Relaxed structures: Ba2MoO5

In Ba2MoO5, every Ba atom was replaced by Ca, Sr or Pb. Each began in the structure of Ba2MoO5, and the atoms and the lattice relaxed within its symmetry.

Ba2MoO5 (I4mm), unstable to distortion according to a learned potential, relaxed in PBEsol (GPAW):
{"group": "I4mm", "cell": {"a": 6.116, "c": 7.674}, "sites": [["Ba", "4b", 0, 0.5, 0.0076], ["Mo", "2a", 0, 0, 0.7519], ["O", "2a", 0, 0, 0.5247], ["O", "8c", 0.2099, 0.2099, 0.8147]]}

Ba2MoO5 (I4mm), unstable to distortion according to a learned potential, relaxed in r2SCAN (VASP):
{"group": "I4mm", "cell": {"a": 6.163, "c": 7.723}, "sites": [["Ba", "4b", 0, 0.5, 0.0068], ["Mo", "2a", 0, 0, 0.7524], ["O", "2a", 0, 0, 0.5254], ["O", "8c", 0.209, 0.209, 0.8148]]}

Ba2MoO5 (I4mm), unstable to distortion according to a learned potential, relaxed in AM05 (SIESTA):
{"group": "I4mm", "cell": {"a": 6.128, "c": 7.724}, "sites": [["Ba", "4b", 0, 0.5, 0.0084], ["Mo", "2a", 0, 0, 0.7522], ["O", "2a", 0, 0, 0.524], ["O", "8c", 0.2106, 0.2106, 0.8144]]}

Ca2MoO5 (I4mm), unstable to distortion according to a learned potential, relaxed in PBEsol (GPAW):
{"group": "I4mm", "cell": {"a": 5.772, "c": 8.386}, "sites": [["Ca", "4b", 0, 0.5, 0.4433], ["Mo", "2a", 0, 0, 0.7673], ["O", "2a", 0, 0, 0.5591], ["O", "8c", 0.219, 0.219, 0.8343]]}

Ca2MoO5 (I4mm), unstable to distortion according to a learned potential, relaxed in r2SCAN (VASP):
{"group": "I4mm", "cell": {"a": 5.804, "c": 8.209}, "sites": [["Ca", "4b", 0, 0.5, 0.4504], ["Mo", "2a", 0, 0, 0.7655], ["O", "2a", 0, 0, 0.5518], ["O", "8c", 0.2188, 0.2188, 0.8331]]}

Ca2MoO5 (I4mm), unstable to distortion according to a learned potential, relaxed in AM05 (SIESTA):
{"group": "I4mm", "cell": {"a": 5.796, "c": 8.59}, "sites": [["Ca", "4b", 0, 0.5, 0.4409], ["Mo", "2a", 0, 0, 0.7686], ["O", "2a", 0, 0, 0.5629], ["O", "8c", 0.2193, 0.2193, 0.8343]]}

Sr2MoO5 (I4mm), unstable to distortion according to a learned potential, relaxed in PBEsol (GPAW):
{"group": "I4mm", "cell": {"a": 5.906, "c": 7.381}, "sites": [["Mo", "2a", 0, 0, 0.7544], ["O", "2a", 0, 0, 0.5199], ["O", "8c", 0.217, 0.217, 0.82], ["Sr", "4b", 0, 0.5, 0.4981]]}

Sr2MoO5 (I4mm), unstable to distortion according to a learned potential, relaxed in r2SCAN (VASP):
{"group": "I4mm", "cell": {"a": 5.954, "c": 7.365}, "sites": [["Mo", "2a", 0, 0, 0.7539], ["O", "2a", 0, 0, 0.5178], ["O", "8c", 0.2164, 0.2164, 0.8185], ["Sr", "4b", 0, 0.5, 0.0023]]}

Sr2MoO5 (I4mm), unstable to distortion according to a learned potential, relaxed in AM05 (SIESTA):
{"group": "I4mm", "cell": {"a": 5.929, "c": 7.369}, "sites": [["Mo", "2a", 0, 0, 0.7537], ["O", "2a", 0, 0, 0.5164], ["O", "8c", 0.2176, 0.2176, 0.8183], ["Sr", "4b", 0, 0.5, 0.0036]]}

Pb2MoO5 (I4mm), relaxed in HSE06 (VASP):
{"group": "I4mm", "cell": {"a": 5.82, "c": 9.223}, "sites": [["Mo", "2a", 0, 0, 0.7632], ["O", "2a", 0, 0, 0.5753], ["O", "8c", 0.2166, 0.2166, 0.8274], ["Pb", "4b", 0, 0.5, 0.4512]]}

Pb2MoO5 (I4mm), relaxed in PBEsol (GPAW):
{"group": "I4mm", "cell": {"a": 5.762, "c": 8.831}, "sites": [["Mo", "2a", 0, 0, 0.7603], ["O", "2a", 0, 0, 0.5631], ["O", "8c", 0.2195, 0.2195, 0.8272], ["Pb", "4b", 0, 0.5, 0.4591]]}

Pb2MoO5 (I4mm), relaxed in r2SCAN (VASP):
{"group": "I4mm", "cell": {"a": 5.797, "c": 8.867}, "sites": [["Mo", "2a", 0, 0, 0.7602], ["O", "2a", 0, 0, 0.5625], ["O", "8c", 0.219, 0.219, 0.8268], ["Pb", "4b", 0, 0.5, 0.4603]]}

Pb2MoO5 (I4mm), relaxed in AM05 (SIESTA):
{"group": "I4mm", "cell": {"a": 5.873, "c": 8.682}, "sites": [["Mo", "2a", 0, 0, 0.7603], ["O", "2a", 0, 0, 0.5573], ["O", "8c", 0.2173, 0.2173, 0.8262], ["Pb", "4b", 0, 0.5, 0.4639]]}

Sr2MoO5 (I4mm), held on the lattice of Ba2MoO5, relaxed in HSE06 (VASP):
{"group": "I4mm", "cell": {"a": 6.171, "c": 7.896}, "sites": [["Mo", "2a", 0, 0, 0.7628], ["O", "2a", 0, 0, 0.5428], ["O", "8c", 0.2066, 0.2066, 0.8279], ["Sr", "4b", 0, 0.5, 0.4667]]}

Sr2MoO5 (I4mm), held on the lattice of Ba2MoO5, relaxed in PBEsol (GPAW):
{"group": "I4mm", "cell": {"a": 6.116, "c": 7.674}, "sites": [["Mo", "2a", 0, 0, 0.76], ["O", "2a", 0, 0, 0.5334], ["O", "8c", 0.2096, 0.2096, 0.8266], ["Sr", "4b", 0, 0.5, 0.4753]]}

Sr2MoO5 (I4mm), held on the lattice of Ba2MoO5, relaxed in r2SCAN (VASP):
{"group": "I4mm", "cell": {"a": 6.163, "c": 7.724}, "sites": [["Mo", "2a", 0, 0, 0.7596], ["O", "2a", 0, 0, 0.5331], ["O", "8c", 0.2089, 0.2089, 0.8256], ["Sr", "4b", 0, 0.5, 0.4777]]}

Sr2MoO5 (I4mm), held on the lattice of Ba2MoO5, relaxed in AM05 (SIESTA):
{"group": "I4mm", "cell": {"a": 6.128, "c": 7.725}, "sites": [["Mo", "2a", 0, 0, 0.7597], ["O", "2a", 0, 0, 0.5319], ["O", "8c", 0.2105, 0.2105, 0.8251], ["Sr", "4b", 0, 0.5, 0.4792]]}
